Relaxed structures: In2AlP2As

In In2AlP2As, every In atom was replaced by Ga or Sb. Each began in the structure of In2AlP2As, and the atoms and the lattice relaxed within its symmetry.

In2AlP2As (I4/mmm), relaxed in BEEF-vdW (VASP):
{"group": "I4/mmm", "cell": {"a": 3.873, "c": 16.503}, "sites": [["Al", "2a", 0, 0, 0], ["As", "2b", 0, 0, 0.5], ["In", "4e", 0, 0, 0.3289], ["P", "4e", 0, 0, 0.1565]]}

In2AlP2As (I4/mmm), relaxed in PBEsol+D3(BJ) (GPAW):
{"group": "I4/mmm", "cell": {"a": 3.762, "c": 16.017}, "sites": [["Al", "2a", 0, 0, 0], ["As", "2b", 0, 0, 0.5], ["In", "4e", 0, 0, 0.3286], ["P", "4e", 0, 0, 0.1578]]}

In2AlP2As (I4/mmm), relaxed in r2SCAN (VASP):
{"group": "I4/mmm", "cell": {"a": 3.832, "c": 16.272}, "sites": [["Al", "2a", 0, 0, 0], ["As", "2b", 0, 0, 0.5], ["In", "4e", 0, 0, 0.3298], ["P", "4e", 0, 0, 0.1577]]}

Ga2AlP2As (I4/mmm), relaxed in BEEF-vdW (VASP):
{"group": "I4/mmm", "cell": {"a": 3.697, "c": 15.646}, "sites": [["Al", "2a", 0, 0, 0], ["As", "2b", 0, 0, 0.5], ["Ga", "4e", 0, 0, 0.3264], ["P", "4e", 0, 0, 0.1625]]}

Ga2AlP2As (I4/mmm), relaxed in PBEsol+D3(BJ) (GPAW):
{"group": "I4/mmm", "cell": {"a": 3.611, "c": 15.301}, "sites": [["Al", "2a", 0, 0, 0], ["As", "2b", 0, 0, 0.5], ["Ga", "4e", 0, 0, 0.3271], ["P", "4e", 0, 0, 0.1629]]}

Ga2AlP2As (I4/mmm), relaxed in r2SCAN (VASP):
{"group": "I4/mmm", "cell": {"a": 3.659, "c": 15.444}, "sites": [["Al", "2a", 0, 0, 0], ["As", "2b", 0, 0, 0.5], ["Ga", "4e", 0, 0, 0.3273], ["P", "4e", 0, 0, 0.1635]]}

Sb2AlP2As (I4/mmm), unstable to distortion according to a learned potential, relaxed in BEEF-vdW (VASP):
{"group": "I4/mmm", "cell": {"a": 3.923, "c": 16.626}, "sites": [["Al", "2a", 0, 0, 0], ["As", "2b", 0, 0, 0.5], ["P", "4e", 0, 0, 0.1576], ["Sb", "4e", 0, 0, 0.3312]]}

Sb2AlP2As (I4/mmm), unstable to distortion according to a learned potential, relaxed in PBEsol+D3(BJ) (GPAW):
{"group": "I4/mmm", "cell": {"a": 3.816, "c": 16.158}, "sites": [["Al", "2a", 0, 0, 0], ["As", "2b", 0, 0, 0.5], ["P", "4e", 0, 0, 0.1586], ["Sb", "4e", 0, 0, 0.3306]]}

Sb2AlP2As (I4/mmm), unstable to distortion according to a learned potential, relaxed in r2SCAN (VASP):
{"group": "I4/mmm", "cell": {"a": 3.891, "c": 16.463}, "sites": [["Al", "2a", 0, 0, 0], ["As", "2b", 0, 0, 0.5], ["P", "4e", 0, 0, 0.1583], ["Sb", "4e", 0, 0, 0.3318]]}

Ga2AlP2As (I4/mmm), held on the lattice of In2AlP2As, relaxed in PBEsol (VASP):
{"group": "I4/mmm", "cell": {"a": 3.805, "c": 16.253}, "sites": [["Al", "2a", 0, 0, 0], ["As", "2b", 0, 0, 0.5], ["Ga", "4e", 0, 0, 0.3262], ["P", "4e", 0, 0, 0.1638]]}

Ga2AlP2As (I4/mmm), held on the lattice of In2AlP2As, relaxed in BEEF-vdW (VASP):
{"group": "I4/mmm", "cell": {"a": 3.873, "c": 16.501}, "sites": [["Al", "2a", 0, 0, 0], ["As", "2b", 0, 0, 0.5], ["Ga", "4e", 0, 0, 0.3261], ["P", "4e", 0, 0, 0.1624]]}

Ga2AlP2As (I4/mmm), held on the lattice of In2AlP2As, relaxed in PBEsol+D3(BJ) (GPAW):
{"group": "I4/mmm", "cell": {"a": 3.762, "c": 16.017}, "sites": [["Al", "2a", 0, 0, 0], ["As", "2b", 0, 0, 0.5], ["Ga", "4e", 0, 0, 0.3269], ["P", "4e", 0, 0, 0.1632]]}

Ga2AlP2As (I4/mmm), held on the lattice of In2AlP2As, relaxed in r2SCAN (VASP):
{"group": "I4/mmm", "cell": {"a": 3.832, "c": 16.273}, "sites": [["Al", "2a", 0, 0, 0], ["As", "2b", 0, 0, 0.5], ["Ga", "4e", 0, 0, 0.3268], ["P", "4e", 0, 0, 0.1637]]}
